Relaxed structures: Sr2PtPd3Si4

In Sr2PtPd3Si4, one Pd atom in 9 (4-fold site) was replaced by Ni, Ag or In. All runs used one cell of 30 atoms, in which the atoms and the lattice relaxed.

Sr2PtPd3Si4 (C222), relaxed in r2SCAN:
{"group": "C222", "cell": {"a": 6.044, "b": 6.06, "c": 10.102}, "sites": [["Pd", "2a", 0, 0, 0], ["Pd", "4k", 0.25, 0.25, 0.3763], ["Pt", "2b", 0, 0.5, 0], ["Si", "2c", 0, 0.5, 0.5], ["Si", "2d", 0, 0, 0.5], ["Si", "4k", 0.25, 0.25, 0.1221], ["Sr", "4k", 0.25, 0.25, 0.7456]]}

Sr2PtPd3Si4 (C222), relaxed in PBEsol:
{"group": "C222", "cell": {"a": 5.98, "b": 6.002, "c": 10.055}, "sites": [["Pd", "2a", 0, 0, 0], ["Pd", "4k", 0.25, 0.25, 0.375], ["Pt", "2b", 0, 0.5, 0], ["Si", "2c", 0, 0.5, 0.5], ["Si", "2d", 0, 0, 0.5], ["Si", "4k", 0.25, 0.25, 0.1249], ["Sr", "4k", 0.25, 0.25, 0.7453]]}

Ni substituting for Pd (4-fold site) in Sr2PtPd3Si4 (C222), 1 in 9, relaxed in r2SCAN:
{"group": "C222", "cell": {"a": 6.027, "b": 18.053, "c": 10.107}, "sites": [["Ni", "2a", 0, 0, 0], ["Pd", "4g", 0, 0.3382, 0], ["Pd", "4k", 0.25, 0.25, 0.3733], ["Pd", "8l", 0.2491, 0.0837, 0.6237], ["Pt", "2b", 0, 0.5, 0], ["Pt", "4g", 0, 0.1694, 0], ["Si", "2c", 0, 0.5, 0.5], ["Si", "2d", 0, 0, 0.5], ["Si", "4h", 0, 0.1675, 0.5], ["Si", "4h", 0, 0.3327, 0.5], ["Si", "4k", 0.25, 0.25, 0.1209], ["Si", "8l", 0.2339, 0.0793, 0.8811], ["Sr", "4k", 0.25, 0.25, 0.7479], ["Sr", "8l", 0.2483, 0.4172, 0.2536]]}

Ni substituting for Pd (4-fold site) in Sr2PtPd3Si4 (C222), 1 in 9, relaxed in PBEsol:
{"group": "C222", "cell": {"a": 5.974, "b": 17.915, "c": 10.027}, "sites": [["Ni", "2a", 0, 0, 0], ["Pd", "4g", 0, 0.3378, 0], ["Pd", "4k", 0.25, 0.25, 0.3728], ["Pd", "8l", 0.2493, 0.0835, 0.6254], ["Pt", "2b", 0, 0.5, 0], ["Pt", "4g", 0, 0.1689, 0], ["Si", "2c", 0, 0.5, 0.5], ["Si", "2d", 0, 0, 0.5], ["Si", "4h", 0, 0.1672, 0.5], ["Si", "4h", 0, 0.333, 0.5], ["Si", "4k", 0.25, 0.25, 0.1233], ["Si", "8l", 0.2345, 0.0793, 0.8785], ["Sr", "4k", 0.25, 0.25, 0.7475], ["Sr", "8l", 0.2482, 0.4171, 0.2536]]}

Ag substituting for Pd (4-fold site) in Sr2PtPd3Si4 (C222), 1 in 9, relaxed in r2SCAN:
{"group": "C222", "cell": {"a": 6.059, "b": 18.167, "c": 10.141}, "sites": [["Ag", "2a", 0, 0, 0], ["Pd", "4g", 0, 0.333, 0], ["Pd", "4k", 0.25, 0.25, 0.3771], ["Pd", "8l", 0.2487, 0.4164, 0.6226], ["Pt", "2b", 0, 0.5, 0], ["Pt", "4g", 0, 0.167, 0], ["Si", "2c", 0, 0.5, 0.5], ["Si", "2d", 0, 0, 0.5], ["Si", "4h", 0, 0.1668, 0.5], ["Si", "4h", 0, 0.3332, 0.5], ["Si", "4k", 0.25, 0.25, 0.1226], ["Si", "8l", 0.241, 0.4139, 0.8733], ["Sr", "4k", 0.25, 0.25, 0.7448], ["Sr", "8l", 0.2475, 0.0835, 0.2549]]}

Ag substituting for Pd (4-fold site) in Sr2PtPd3Si4 (C222), 1 in 9, relaxed in PBEsol:
{"group": "C222", "cell": {"a": 6.003, "b": 17.984, "c": 10.087}, "sites": [["Ag", "2a", 0, 0, 0], ["Pd", "4g", 0, 0.3335, 0], ["Pd", "4k", 0.25, 0.25, 0.3753], ["Pd", "8l", 0.249, 0.4163, 0.6236], ["Pt", "2b", 0, 0.5, 0], ["Pt", "4g", 0, 0.1673, 0], ["Si", "2c", 0, 0.5, 0.5], ["Si", "2d", 0, 0, 0.5], ["Si", "4h", 0, 0.167, 0.5], ["Si", "4h", 0, 0.3329, 0.5], ["Si", "4k", 0.25, 0.25, 0.1251], ["Si", "8l", 0.2423, 0.4141, 0.8711], ["Sr", "4k", 0.25, 0.25, 0.7448], ["Sr", "8l", 0.2478, 0.0834, 0.2553]]}

In substituting for Pd (4-fold site) in Sr2PtPd3Si4 (C222), 1 in 9, relaxed in r2SCAN:
{"group": "C222", "cell": {"a": 6.061, "b": 18.149, "c": 10.231}, "sites": [["In", "2a", 0, 0, 0], ["Pd", "4g", 0, 0.3352, 0], ["Pd", "4k", 0.25, 0.25, 0.3733], ["Pd", "8l", 0.2479, 0.4149, 0.6185], ["Pt", "2b", 0, 0.5, 0], ["Pt", "4g", 0, 0.1684, 0], ["Si", "2c", 0, 0.5, 0.5], ["Si", "2d", 0, 0, 0.5], ["Si", "4h", 0, 0.1694, 0.5], ["Si", "4h", 0, 0.3302, 0.5], ["Si", "4k", 0.25, 0.25, 0.12], ["Si", "8l", 0.2347, 0.4129, 0.8648], ["Sr", "4k", 0.25, 0.25, 0.7473], ["Sr", "8l", 0.246, 0.0836, 0.2579]]}

In substituting for Pd (4-fold site) in Sr2PtPd3Si4 (C222), 1 in 9, relaxed in PBEsol:
{"group": "C222", "cell": {"a": 6.011, "b": 17.998, "c": 10.152}, "sites": [["In", "2a", 0, 0, 0], ["Pd", "4g", 0, 0.3346, 0], ["Pd", "4k", 0.25, 0.25, 0.3729], ["Pd", "8l", 0.2481, 0.4152, 0.6197], ["Pt", "2b", 0, 0.5, 0], ["Pt", "4g", 0, 0.1683, 0], ["Si", "2c", 0, 0.5, 0.5], ["Si", "2d", 0, 0, 0.5], ["Si", "4h", 0, 0.1689, 0.5], ["Si", "4h", 0, 0.3308, 0.5], ["Si", "4k", 0.25, 0.25, 0.1233], ["Si", "8l", 0.2343, 0.4123, 0.8634], ["Sr", "4k", 0.25, 0.25, 0.7464], ["Sr", "8l", 0.2459, 0.0834, 0.2577]]}
